Relaxed structures: SnGe2SSe2

In SnGe2SSe2, every Sn atom was replaced by Mn, Cu or Pb. Each began in the structure of SnGe2SSe2, and the atoms and the lattice relaxed within its symmetry.

SnGe2SSe2 (Imm2), unstable to distortion according to a learned potential, relaxed in PBEsol (GPAW):
{"group": "Imm2", "cell": {"a": 3.939, "b": 5.65, "c": 12.131}, "sites": [["Ge", "2a", 0, 0, 0.0067], ["Ge", "2a", 0, 0, 0.6689], ["S", "2b", 0, 0.5, 0.0034], ["Se", "2b", 0, 0.5, 0.3198], ["Se", "2b", 0, 0.5, 0.652], ["Sn", "2a", 0, 0, 0.3492]]}

SnGe2SSe2 (Imm2), unstable to distortion according to a learned potential, relaxed in SOGGA11 (VASP) (doubtful: it relaxed to a cell whose proportions differ from the given one's by over 8%):
{"group": "Imm2", "cell": {"a": 3.909, "b": 5.593, "c": 11.857}, "sites": [["Ge", "2a", 0, 0, 0.6627], ["Ge", "2a", 0, 0, 0.9996], ["S", "2b", 0, 0.5, 0.0102], ["Se", "2b", 0, 0.5, 0.328], ["Se", "2b", 0, 0.5, 0.6573], ["Sn", "2a", 0, 0, 0.3423]]}

MnGe2SSe2 (Imm2), spin-polarized, unstable to distortion according to a learned potential, relaxed in PBEsol (GPAW):
{"group": "Imm2", "cell": {"a": 3.826, "b": 5.408, "c": 11.477}, "sites": [["Ge", "2a", 0, 0, 0.0011], ["Ge", "2a", 0, 0, 0.6612], ["Mn", "2a", 0, 0, 0.3442], ["S", "2b", 0, 0.5, 0.9892], ["Se", "2b", 0, 0.5, 0.3291], ["Se", "2b", 0, 0.5, 0.6752]]}

MnGe2SSe2 (Imm2), spin-polarized, unstable to distortion according to a learned potential, relaxed in SOGGA11 (VASP):
{"group": "Imm2", "cell": {"a": 3.84, "b": 5.398, "c": 11.464}, "sites": [["Ge", "2a", 0, 0, 0.6604], ["Ge", "2a", 0, 0, 0.9997], ["Mn", "2a", 0, 0, 0.3432], ["S", "2b", 0, 0.5, 0.997], ["Se", "2b", 0, 0.5, 0.3293], ["Se", "2b", 0, 0.5, 0.6704]]}

CuGe2SSe2 (Imm2), unstable to distortion according to a learned potential, relaxed in PBEsol (GPAW):
{"group": "Imm2", "cell": {"a": 3.761, "b": 5.265, "c": 11.124}, "sites": [["Cu", "2a", 0, 0, 0.3446], ["Ge", "2a", 0, 0, 0.0019], ["Ge", "2a", 0, 0, 0.6546], ["S", "2b", 0, 0.5, 0.9911], ["Se", "2b", 0, 0.5, 0.3309], ["Se", "2b", 0, 0.5, 0.6769]]}

CuGe2SSe2 (Imm2), unstable to distortion according to a learned potential, relaxed in SOGGA11 (VASP):
{"group": "Imm2", "cell": {"a": 3.757, "b": 5.234, "c": 11.094}, "sites": [["Cu", "2a", 0, 0, 0.3424], ["Ge", "2a", 0, 0, 0.0013], ["Ge", "2a", 0, 0, 0.6559], ["S", "2b", 0, 0.5, 0.9943], ["Se", "2b", 0, 0.5, 0.3307], ["Se", "2b", 0, 0.5, 0.6754]]}

PbGe2SSe2 (Imm2), unstable to distortion according to a learned potential, relaxed in PBEsol (GPAW):
{"group": "Imm2", "cell": {"a": 3.963, "b": 5.704, "c": 12.357}, "sites": [["Ge", "2a", 0, 0, 0.0068], ["Ge", "2a", 0, 0, 0.6684], ["Pb", "2a", 0, 0, 0.3516], ["S", "2b", 0, 0.5, 0.0103], ["Se", "2b", 0, 0.5, 0.3155], ["Se", "2b", 0, 0.5, 0.6474]]}

PbGe2SSe2 (Imm2), unstable to distortion according to a learned potential, relaxed in SOGGA11 (VASP) (doubtful: it relaxed to a cell whose proportions differ from the given one's by over 8%):
{"group": "Imm2", "cell": {"a": 3.943, "b": 5.672, "c": 12.03}, "sites": [["Ge", "2a", 0, 0, 0.6642], ["Ge", "2a", 0, 0, 0.9979], ["Pb", "2a", 0, 0, 0.3431], ["S", "2b", 0, 0.5, 0.0173], ["Se", "2b", 0, 0.5, 0.3269], ["Se", "2b", 0, 0.5, 0.6507]]}
